Relaxed structures: CaCu2SnSe4

In CaCu2SnSe4, one Cu atom in 8 (site 1 of 2) was replaced by Co, Ni or Zn. All runs used one cell of 32 atoms, in which the atoms and the lattice relaxed.

Co substituting for Cu (site 1 of 2) in CaCu2SnSe4 (I-4), 1 in 8, spin-polarized, relaxed in PBEsol (VASP):
{"group": "I-4", "cell": {"a": 8.27, "c": 23.751}, "sites": [["Ca", "8g", 0.2448, 0.2472, 0.8761], ["Co", "2a", 0, 0, 0], ["Cu", "2b", 0, 0, 0.5], ["Cu", "2c", 0, 0.5, 0.25], ["Cu", "2d", 0, 0.5, 0.75], ["Cu", "8g", 0.248, 0.7511, 0.8748], ["Se", "8g", 0.0273, 0.7339, 0.3108], ["Se", "8g", 0.0303, 0.7389, 0.8079], ["Se", "8g", 0.0303, 0.2369, 0.5597], ["Se", "8g", 0.0342, 0.2261, 0.0575], ["Sn", "4e", 0, 0, 0.2524], ["Sn", "4f", 0, 0.5, 0.0005]]}

Ni substituting for Cu (site 1 of 2) in CaCu2SnSe4 (I-4), 1 in 8, spin-polarized, relaxed in PBEsol (VASP):
{"group": "I-4", "cell": {"a": 8.242, "c": 23.842}, "sites": [["Ca", "8g", 0.2464, 0.2474, 0.8761], ["Cu", "2b", 0, 0, 0.5], ["Cu", "2c", 0, 0.5, 0.25], ["Cu", "2d", 0, 0.5, 0.75], ["Cu", "8g", 0.2471, 0.2481, 0.1249], ["Ni", "2a", 0, 0, 0], ["Se", "8g", 0.0283, 0.7344, 0.3104], ["Se", "8g", 0.03, 0.7384, 0.8083], ["Se", "8g", 0.0309, 0.2371, 0.5595], ["Se", "8g", 0.0327, 0.2287, 0.0572], ["Sn", "4e", 0, 0, 0.2518], ["Sn", "4f", 0, 0.5, 0.0003]]}

Zn substituting for Cu (site 1 of 2) in CaCu2SnSe4 (I-4), 1 in 8, relaxed in PBEsol (VASP):
{"group": "I-4", "cell": {"a": 8.291, "c": 23.96}, "sites": [["Ca", "8g", 0.2449, 0.7525, 0.6272], ["Cu", "2b", 0, 0, 0.5], ["Cu", "2c", 0, 0.5, 0.25], ["Cu", "2d", 0, 0.5, 0.75], ["Cu", "8g", 0.2463, 0.2528, 0.6257], ["Se", "8g", 0.0271, 0.2381, 0.0615], ["Se", "8g", 0.0289, 0.7354, 0.8088], ["Se", "8g", 0.0302, 0.232, 0.5598], ["Se", "8g", 0.033, 0.7353, 0.3087], ["Sn", "4e", 0, 0, 0.25], ["Sn", "4f", 0, 0.5, 0.5024], ["Zn", "2a", 0, 0, 0]]}
